Crystal record: Tl2AuNiBi2 (Pna21)

The starting structure is that of AuTlSb (Pna21), with the Au on one of its sites replaced by Ni, and Sb replaced by Bi.

Method
VASP relaxed the atoms and the lattice in PBE, with PBE PAW potentials (Ni_pv, Au, Tl_d, Bi), a 520 eV cutoff, Gaussian smearing of 0.1 eV and 4×2×4 k-points along the computed cell's own vectors. The spins are collinear and spin–orbit coupling is left out, so no moment has an orbital part. An atom's moment is the part within a sphere round it, so the atoms' moments needn't add up to the cell's.

Computing times, on virtual CPUs of a shared Intel Xeon server
Method | k-points | Work | Runs | Total CPU time
PBE (VASP) | 4×2×4 | 1 cell of 24 atoms, relaxed | 5 | 6.6 h
A total includes any relaxation, mostly from another method's geometry, and further runs for band edges, spin states, other properties or references, whose cells and meshes can differ.

The PBE formation energy is against the pure elements, each relaxed by the same method, and has no fitted corrections. In a test on known compounds, such values lay typically 0.05 eV per atom from measured enthalpies, and over 0.18 in one case of ten.

Structure
The crystal is orthorhombic, Pna21 (No. 33), with a = 6.760 Å, b = 14.177 Å, c = 6.621 Å. These and the sites are of the conventional cell, and the computed one has 24 atoms.

Element | Site | Position | Spin moment in PBE (μB)
Ni | 4a | 0.0385, 0.1344, 0.9969 | 0.00
Au | 4a | 0.0251, 0.3826, 0.4687 | 0.00
Tl | 4a | 0.1091, 0.0296, 0.3343 | 0.00
Tl | 4a | 0.0761, 0.8031, 0.1255 | 0.00
Bi | 4a | 0.1159, 0.5757, 0.3670 | 0.00
Bi | 4a | 0.1878, 0.3009, 0.1090 | 0.00

Results
Property | Method and value
Net spin moment of the 24-atom cell | PBE gives 0.00 μB
Formation energy | PBE gives 0.021 eV/atom
Volume | PBE gives 26.44 Å³ per atom

In PBE the state given has no atom with a moment of 0.1 μB or more, and no gap or one of under 0.1 eV. Its spins started with sizes of 1.5 μB on Ni. The crystal was first relaxed from a start with parallel spins, and two other patterns of signs were then tried at that geometry. Both ended with much the same moments as the first. An order that wasn't tried may lie lower. The relaxation kept the symmetry of the atoms and their starting spins. Any distortions of under 0.02 Å were then averaged out.

As the formation energy is positive, the crystal is unstable against its elements in this method.